Computed properties of Sc3As2S (Immm)

The starting structure is a calculated one from the Open Quantum Materials Database.

Method
We optimised the atoms and lattice with plane-wave r2SCAN in our DFT code, keeping the symmetry. For comparison we relaxed it with the hybrid HSE06 (our DFT code), PBEsol (our DFT code) and the machine-learned potential PET-MAD-S 1.6.

Computing times, on virtual CPUs of a shared AMD EPYC server
Method | k-points | One run
r2SCAN (our DFT code) | 10×10×10 | 75 s on 1 CPU
r2SCAN (VASP) | 10×10×10 | not given
PBEsol (our DFT code) | 10×10×10 | 45 s on 1 CPU
MS0 (VASP) | 10×10×10 | not given
rSCAN (GPAW) | 10×10×10 | not given
N12-SX (VASP) | 8×8×8 | not given
HSE06 (our DFT code) | 8×8×8 | 52 s on 8 CPUs
PET-MAD-S 1.6 | n/a | under 1 s on 1 CPU
One run is the wall time to compute the 6-atom cell from scratch, at fixed geometry with those k-points, plus any analysis of its bands, orbitals and charges, which differs between methods. N12-SX (VASP) takes its exact exchange from every second k-point along each axis.

The formation energy's elemental references include the S8 molecule. HSE06 tends to make a metal's bands too wide and its moments too large, so a GGA is often nearer to measurement. The density of states is a broadened average over interpolated bands, and can be 20% or more from the value at the Fermi level itself. A review of the runs doubts the density of states, as the average over energy may be far from the value at the Fermi level itself, and can even change the other way.

Properties
Property | r2SCAN | HSE06 | PBEsol | PET-MAD-S 1.6
Formation energy (eV/atom) | −1.827 | −1.784 | −1.646 | −1.799
Volume per atom (Å³) | 19.59 | 19.45 | 18.91 | 19.61
Bulk modulus (GPa) | n/a | 97 | 97 | 85
Density of states at E_F (states/eV per atom) | 0.29 | 0.23 | 0.29 | n/a
Shear modulus (GPa) | n/a | 67 | 65 | 59
Debye temperature from elasticity (K) | n/a | 473 | 462 | 443
Highest phonon at Γ (cm⁻¹) | 277 | 281 | 291 | 264

It has no band gap in r2SCAN, and the states at the Fermi level are mainly Sc d. It has none in N12-SX or HSE06 either.

Stability
At 0 K, r2SCAN finds no imaginary vibration at the zone centre.

Structure
The crystal is orthorhombic, Immm (No. 71), with a = 3.811 Å, b = 5.394 Å, c = 11.436 Å. Its sites are S 2d (0, 1/2, 0); Sc 2a (0, 0, 0), 4i (0, 0, 0.3337); As 4j (1/2, 0, 0.1668).